Trigonal SnCdSeS from first principles

SnCdSeS was built from SnGeTe2 (R-3m; itself made from GeTe by substitution) by replacing Te by S, then replacing Ge by Cd, then making a 3 + 3 superlattice of S and Se (0001) planes ({111} on the underlying cubic axes).

How was it computed?
Structure relaxed by PBEsol in the program VASP. Relaxed separately: the machine-learned potential PET-OMat-S.

Computing times, on virtual CPUs of a shared server
Method | k-points | One run
PBEsol (VASP) | 7×7×1 | 2.4 min on 1 CPU
PET-OMat-S | n/a | under 1 s on 1 CPU
One run is the wall time to compute the 12-atom cell from scratch, at fixed geometry with those k-points, plus any analysis of its bands, orbitals and charges, which differs between methods.

The formation energy's elemental references include the S8 molecule.

Where are the atoms?
Trigonal, P3m1 (No. 156), with a = 4.052 Å, c = 19.455 Å
Cd 1a (0, 0, 0.9892), 1b (1/3, 2/3, 0.6696), 1c (2/3, 1/3, 0.3365)
Sn 1b (1/3, 2/3, 0.1630), 1c (2/3, 1/3, 0.8296), 1a (0, 0, 0.5103)
Se 1c (2/3, 1/3, 0.0711), 1b (1/3, 2/3, 0.4179), 1a (0, 0, 0.2562)
S 1a (0, 0, 0.7448), 1b (1/3, 2/3, 0.9158), 1c (2/3, 1/3, 0.5959)

What is known of its stability?
At 0 K, PET-OMat-S finds it unstable, with imaginary vibration at the zone centre (down to 34i cm⁻¹).

What does the calculation predict?
Property | PBEsol | PET-OMat-S
Formation energy (eV/atom) | −0.466 | −0.450
Volume per atom (Å³) | 23.05 | 24.41

It has no band gap in PBEsol.